Crystal record: ZrW2TiC4 (C2/m)

The starting structure is that of WTiC2 (R-3m), with half of the Ti replaced by Zr in one ordered arrangement.

Structure relaxed by PBE in the program Quantum ESPRESSO. Relaxed separately: the machine-learned potential PET-OMAD-S.

Computing times, on virtual CPUs of a shared server
Method | k-points | One run
PBE (Quantum ESPRESSO) | 12×12×7 | 3.5 min on 16 CPUs
PET-OMAD-S | n/a | under 1 s on 1 CPU
One run is the wall time to compute the 8-atom cell from scratch, at fixed geometry with those k-points, plus any analysis of its bands, orbitals and charges, which differs between methods.

The density of states is a broadened average over interpolated bands, and can be 20% or more from the value at the Fermi level itself. The formation energy's elemental references include diamond-cubic C.

The crystal is monoclinic (C2/m). Its primitive cell in POSCAR format:
ZrW2TiC4
1.0
5.2155 -1.5587 0.003
5.2155 1.5587 0.003
-0.9295 0 5.3876
C Ti Zr W
4 1 1 2
Direct
0.1242 0.1242 0.8835
0.8758 0.8758 0.1165
0.634 0.634 0.3684
0.366 0.366 0.6316
0.5 0.5 0
0 0 0.5
0.7508 0.7508 0.7662
0.2492 0.2492 0.2338

Property | PBE | PET-OMAD-S
Formation energy (eV/atom) | −0.462 | −0.499
Volume per atom (Å³) | 10.95 | 10.69
Bulk modulus (GPa) | n/a | 284
Density of states at E_F (states/eV per atom) | 0.32 | n/a

It has no band gap in PBE.

At 0 K, PET-OMAD-S finds no imaginary vibration in a supercell of 64 atoms.